Tetragonal Li2CdSnTe4 from first principles

Li2CdSnTe4 was built from Na2ZnSnTe4 (I-4) by replacing Zn by Cd, then replacing Na by Li.

How was it computed?
Structure relaxed by HSE06 in our DFT code. Relaxed separately: r2SCAN (our DFT code), the machine-learned potential PET-MAD-S 1.6+D3(BJ) and PBEsol (our DFT code).

Computing times, on virtual CPUs of a shared AMD EPYC server
Method | k-points | One run
HSE06 (our DFT code) | 3×3×3 | 1.7 min on 1 CPU
PBEsol (our DFT code) | 5×5×5 | 55 s on 1 CPU
r2SCAN (our DFT code) | 5×5×5 | 82 s on 1 CPU
PET-MAD-S 1.6+D3(BJ) | n/a | under 1 s on 1 CPU
One run is the wall time to compute the 8-atom cell from scratch, at fixed geometry with those k-points, plus any analysis of its bands, orbitals and charges, which differs between methods. Semilocal runs correct the energies, forces and stresses of HSE06 (our DFT code) for a coarse k-mesh, and a single run's time leaves them out.

The cell's proportions changed by 24% as it relaxed. Spin-orbit coupling is left out of the properties listed below, though the crystal holds Te. The HSE06 k-mesh is coarse, which can put its gap about 0.05 eV off.

Where are the atoms?
The crystal is tetragonal (I-4). Its primitive cell in POSCAR format:
Li2CdSnTe4
1.0
-3.2452 3.2452 6.3125
3.2452 -3.2452 6.3125
3.2452 3.2452 -6.3125
Li Cd Sn Te
2 1 1 4
Direct
0 0 0
0.25 0.75 0.5
0.5 0.5 0
0.75 0.25 0.5
0.372 0.8845 0.0057
0.1155 0.1212 0.4876
0.8788 0.3663 0.9943
0.6337 0.628 0.5124

Li has 4 Te at 2.74 to 2.80 Å; Cd has 4 Te at 2.84 Å; Sn has 4 Te at 2.76 Å.

What does the calculation predict?
Property | HSE06 | r2SCAN | PET-MAD-S 1.6+D3(BJ) | PBEsol
Band gap (eV) | 1.88 | 1.42 | n/a | 1.04
Formation energy (eV/atom) | −0.681 | −0.677 | −0.682 | −0.511
Volume per atom (Å³) | 33.24 | 33.39 | 32.25 | 32.31
Bulk modulus (GPa) | n/a | n/a | 27 | 25
Harmonic-mean electron mass (m_e) | n/a | 0.477 | n/a | 0.406
Harmonic-mean hole mass (m_e) | n/a | 0.40 | n/a | 0.33

In HSE06 the gap is indirect. SOGGA11 in the program VASP disagrees on the harmonic-mean electron mass, giving 0.626 m_e.

What is known of its stability?
At 0 K, HSE06 finds no imaginary vibration at the zone centre.